Relaxed structures: Mo4S7Se

In Mo4S7Se, every Mo atom was replaced by Sn or W. Each began in the structure of Mo4S7Se, and the atoms and the lattice relaxed within its symmetry.

Sn4S7Se (Pm), relaxed in PBE+D3(BJ) (VASP):
{"group": "Pm", "cell": {"a": 6.384, "b": 3.687, "c": 11.917, "beta": 100.3}, "sites": [["S", "1a", 0.3736, 0, 0.6195], ["S", "1a", 0.5426, 0, 0.1263], ["S", "1a", 0.9594, 0, 0.3776], ["S", "1b", 0.0413, 0.5, 0.1265], ["S", "1b", 0.4589, 0.5, 0.3775], ["S", "1b", 0.6229, 0.5, 0.8714], ["S", "1b", 0.8732, 0.5, 0.6202], ["Se", "1a", 0.1294, 0, 0.8852], ["Sn", "1a", 0.2507, 0, 0.252], ["Sn", "1a", 0.7473, 0, 0.7463], ["Sn", "1b", 0.2501, 0.5, 0.7452], ["Sn", "1b", 0.7505, 0.5, 0.2523]]}

W4S7Se (Pm), relaxed in PBE+D3(BJ) (VASP):
{"group": "Pm", "cell": {"a": 5.486, "b": 3.169, "c": 12.234, "beta": 90.02}, "sites": [["S", "1a", 0.1661, 0, 0.6191], ["S", "1a", 0.8325, 0, 0.1233], ["S", "1a", 0.8337, 0, 0.38], ["S", "1b", 0.3332, 0.5, 0.38], ["S", "1b", 0.3339, 0.5, 0.1235], ["S", "1b", 0.6667, 0.5, 0.8742], ["S", "1b", 0.667, 0.5, 0.617], ["Se", "1a", 0.1667, 0, 0.8879], ["W", "1a", 0.1666, 0, 0.2515], ["W", "1a", 0.8309, 0, 0.7459], ["W", "1b", 0.3357, 0.5, 0.7458], ["W", "1b", 0.6669, 0.5, 0.2518]]}
